Relaxed structures: In3AlSb2As2

Hydrostatic pressure was applied to In3AlSb2As2. The atoms and the lattice relaxed at each pressure.

In3AlSb2As2 (C2), relaxed in HSE06:
{"group": "C2", "cell": {"a": 13.833, "b": 6.23, "c": 6.223, "beta": 116.32}, "sites": [["Al", "2a", 0, 0.0252, 0], ["As", "4c", 0.1202, 0.2391, 0.8817], ["In", "2b", 0, 0.4775, 0.5], ["In", "4c", 0.2499, 0.9976, 0.7718], ["Sb", "4c", 0.1204, 0.762, 0.3587]]}

In3AlSb2As2 (C2), at 0.5 GPa, relaxed in HSE06:
{"group": "C2", "cell": {"a": 13.791, "b": 6.212, "c": 6.205, "beta": 116.32}, "sites": [["Al", "2a", 0, 0.0252, 0], ["As", "4c", 0.1202, 0.2391, 0.8817], ["In", "2b", 0, 0.4774, 0.5], ["In", "4c", 0.2499, 0.9976, 0.7719], ["Sb", "4c", 0.1204, 0.762, 0.3587]]}

In3AlSb2As2 (C2), at 0.5 GPa, relaxed in PBEsol:
{"group": "C2", "cell": {"a": 13.739, "b": 6.189, "c": 6.182, "beta": 116.34}, "sites": [["Al", "2a", 0, 0.0262, 0], ["As", "4c", 0.1203, 0.2392, 0.8813], ["In", "2b", 0, 0.4772, 0.5], ["In", "4c", 0.2499, 0.9973, 0.7721], ["Sb", "4c", 0.1203, 0.7618, 0.3585]]}

In3AlSb2As2 (C2), at 0.5 GPa, relaxed in r2SCAN:
{"group": "C2", "cell": {"a": 13.797, "b": 6.216, "c": 6.208, "beta": 116.31}, "sites": [["Al", "2a", 0, 0.0259, 0], ["As", "4c", 0.12, 0.2388, 0.8819], ["In", "2b", 0, 0.4771, 0.5], ["In", "4c", 0.2499, 0.9975, 0.7723], ["Sb", "4c", 0.1203, 0.7622, 0.3584]]}

In3AlSb2As2 (C2), at 1 GPa, relaxed in HSE06:
{"group": "C2", "cell": {"a": 13.75, "b": 6.194, "c": 6.187, "beta": 116.32}, "sites": [["Al", "2a", 0, 0.0253, 0], ["As", "4c", 0.1201, 0.239, 0.8817], ["In", "2b", 0, 0.4774, 0.5], ["In", "4c", 0.2499, 0.9975, 0.772], ["Sb", "4c", 0.1203, 0.7621, 0.3586]]}

In3AlSb2As2 (C2), at 1 GPa, relaxed in PBEsol:
{"group": "C2", "cell": {"a": 13.697, "b": 6.171, "c": 6.163, "beta": 116.34}, "sites": [["Al", "2a", 0, 0.0263, 0], ["As", "4c", 0.1203, 0.2392, 0.8813], ["In", "2b", 0, 0.4773, 0.5], ["In", "4c", 0.2499, 0.9972, 0.7722], ["Sb", "4c", 0.1203, 0.7619, 0.3584]]}

In3AlSb2As2 (C2), at 1 GPa, relaxed in r2SCAN:
{"group": "C2", "cell": {"a": 13.756, "b": 6.198, "c": 6.19, "beta": 116.31}, "sites": [["Al", "2a", 0, 0.026, 0], ["As", "4c", 0.12, 0.2388, 0.8818], ["In", "2b", 0, 0.477, 0.5], ["In", "4c", 0.2499, 0.9975, 0.7724], ["Sb", "4c", 0.1203, 0.7623, 0.3583]]}

In3AlSb2As2 (C2), at 1.5 GPa, relaxed in HSE06:
{"group": "C2", "cell": {"a": 13.711, "b": 6.177, "c": 6.169, "beta": 116.32}, "sites": [["Al", "2a", 0, 0.0254, 0], ["As", "4c", 0.1201, 0.239, 0.8816], ["In", "2b", 0, 0.4774, 0.5], ["In", "4c", 0.2499, 0.9975, 0.772], ["Sb", "4c", 0.1203, 0.7621, 0.3585]]}

In3AlSb2As2 (C2), at 1.5 GPa, relaxed in PBEsol:
{"group": "C2", "cell": {"a": 13.657, "b": 6.153, "c": 6.146, "beta": 116.33}, "sites": [["Al", "2a", 0, 0.0264, 0], ["As", "4c", 0.1202, 0.2392, 0.8812], ["In", "2b", 0, 0.4773, 0.5], ["In", "4c", 0.2499, 0.9971, 0.7723], ["Sb", "4c", 0.1203, 0.7619, 0.3583]]}

In3AlSb2As2 (C2), at 1.5 GPa, relaxed in r2SCAN:
{"group": "C2", "cell": {"a": 13.717, "b": 6.18, "c": 6.172, "beta": 116.31}, "sites": [["Al", "2a", 0, 0.026, 0], ["As", "4c", 0.12, 0.2388, 0.8818], ["In", "2b", 0, 0.477, 0.5], ["In", "4c", 0.2499, 0.9974, 0.7725], ["Sb", "4c", 0.1203, 0.7623, 0.3582]]}

In3AlSb2As2 (C2), at 2 GPa, relaxed in HSE06:
{"group": "C2", "cell": {"a": 13.674, "b": 6.16, "c": 6.153, "beta": 116.32}, "sites": [["Al", "2a", 0, 0.0255, 0], ["As", "4c", 0.1201, 0.239, 0.8816], ["In", "2b", 0, 0.4773, 0.5], ["In", "4c", 0.2499, 0.9974, 0.7721], ["Sb", "4c", 0.1203, 0.7621, 0.3585]]}

In3AlSb2As2 (C2), at 2 GPa, relaxed in PBEsol:
{"group": "C2", "cell": {"a": 13.618, "b": 6.137, "c": 6.129, "beta": 116.33}, "sites": [["Al", "2a", 0, 0.0265, 0], ["As", "4c", 0.1202, 0.2392, 0.8811], ["In", "2b", 0, 0.4773, 0.5], ["In", "4c", 0.2499, 0.997, 0.7723], ["Sb", "4c", 0.1202, 0.7619, 0.3581]]}

In3AlSb2As2 (C2), at 2 GPa, relaxed in r2SCAN:
{"group": "C2", "cell": {"a": 13.679, "b": 6.164, "c": 6.156, "beta": 116.31}, "sites": [["Al", "2a", 0, 0.0261, 0], ["As", "4c", 0.12, 0.2388, 0.8818], ["In", "2b", 0, 0.477, 0.5], ["In", "4c", 0.2499, 0.9973, 0.7725], ["Sb", "4c", 0.1202, 0.7623, 0.3582]]}
